Computed properties of TaAu2 (P63/mmc)

TaAu2 was derived from TaRh2 (P-3m1) by replacing Rh by Au.

How was it computed?
The geometry is from r2SCAN (our DFT code, 500 eV cutoff) under symmetry constraints. Values from the hybrid HSE06 (our DFT code), PBEsol (our DFT code) and r2SCAN+SOC (our DFT code) follow a separate relaxation.

Computing times, on virtual CPUs of a shared AMD EPYC server
Method | k-points | One run
r2SCAN (our DFT code) | 10×10×7 | 42 s on 1 CPU
r2SCAN (VASP) | 10×10×7 | not given
PBEsol (our DFT code) | 10×10×7 | 29 s on 1 CPU
r2SCAN+SOC (our DFT code) | 10×10×7 | 82 s on 1 CPU
HSE06 (our DFT code) | 8×8×6 | 28 s on 6 CPUs
HISS+SOC (our DFT code) | 8×8×6 | 1.9 min on 16 CPUs
One run is the wall time to compute the 6-atom cell from scratch, at fixed geometry with those k-points, plus any analysis of its bands, orbitals and charges, which differs between methods.

A machine-learned potential finds that this structure, once disturbed, distorts and gains at least 6 meV per atom. HSE06 tends to make a metal's bands too wide and its moments too large, so a GGA is often nearer to measurement. The density of states is a broadened average over interpolated bands, and can be 20% or more from the value at the Fermi level itself.

Where are the atoms?
The crystal is hexagonal, P63/mmc (No. 194), with a = 4.649 Å, c = 5.626 Å. Its sites are Au 2a (0, 0, 0), 2d (2/3, 1/3, 1/4); Ta 2c (1/3, 2/3, 1/4).

What is known of its stability?
At 0 K, PBEsol finds a vibration that is very soft or unstable. In r2SCAN it is unstable against its elements.

What does the calculation predict?
Property | r2SCAN | HSE06 | PBEsol | r2SCAN+SOC
Formation energy (eV/atom) | 0.127 | 0.148 | 0.077 | 0.085
Volume per atom (Å³) | 17.55 | 17.52 | 17.24 | 17.45
Bulk modulus (GPa) | n/a | 202 | 209 | n/a
Density of states at E_F (states/eV per atom) | 0.62 | 0.50 | 0.63 | 0.61
Shear modulus (GPa) | n/a | 51 | 50 | n/a
Debye temperature from elasticity (K) | n/a | 216 | 214 | n/a
Highest phonon at Γ (cm⁻¹) | n/a | 170 | 171 | n/a

It has no band gap in r2SCAN. It has none in HSE06 or HISS+SOC either.